Ta2NiP2 (P63/mmc)

The starting structure is that of Zr2NiAs2 (P63/mmc), with As replaced by P, and Zr replaced by Ta.

Method
VASP relaxed the atoms and the lattice in PBE, with PBE PAW potentials (P, Ni_pv, Ta_pv), a 520 eV cutoff, Gaussian smearing of 0.1 eV and 9×9×2 k-points along the computed cell's own vectors. The spins are collinear and spin–orbit coupling is left out, so no moment has an orbital part. An atom's moment is the part within a sphere round it, so the atoms' moments needn't add up to the cell's.

Computing times, on virtual CPUs of a shared Intel Xeon server
Method | k-points | Work | Runs | Total CPU time
PBE (VASP) | 9×9×2 | 1 cell of 10 atoms, relaxed | 7 | 2.4 h
A total includes any relaxation, mostly from another method's geometry, and further runs for band edges, spin states, other properties or references, whose cells and meshes can differ.

A machine-learned potential finds that the relaxed structure, once disturbed, distorts and gains about 173 meV per atom or more. The PBE formation energy is against the pure elements, each relaxed by the same method, and has no fitted corrections. In a test on known compounds, such values lay typically 0.05 eV per atom from measured enthalpies, and over 0.18 in one case of ten. It doesn't show whether the crystal is stable against other compounds.

Structure
The crystal is hexagonal (P63/mmc). Its 10-atom cell in POSCAR format:
Ta2NiP2
1.0
3.6397 0 0
-1.8199 3.1521 0
0 0 12.6944
P Ni Ta
4 2 4
Direct
0.3333 0.6667 0.25
0 0 0
0 0 0.5
0.6667 0.3333 0.75
0 0 0.75
0 0 0.25
0.6667 0.3333 0.3891
0.3333 0.6667 0.8891
0.3333 0.6667 0.6109
0.6667 0.3333 0.1109

Spin moments in μB, in the same order of atoms:
PBE: 0.00 0.00 0.00 0.00 0.00 0.00 0.00 0.00 0.00 0.00

Results
Net spin moment of the 10-atom cell: PBE gives 0.00 μB
Formation energy: PBE gives −0.570 eV/atom
Volume: PBE gives 14.56 Å³ per atom

In PBE the state given has no atom with a moment of 0.1 μB or more, and no gap or one of under 0.1 eV. Its spins started with sizes of 1.5 μB on Ni. The crystal was first relaxed from a start with parallel spins, and two other patterns of signs were then tried at that geometry. Both ended with much the same moments as the first. An order that wasn't tried may lie lower. The relaxation kept the symmetry of the atoms and their starting spins. Any distortions of under 0.02 Å were then averaged out.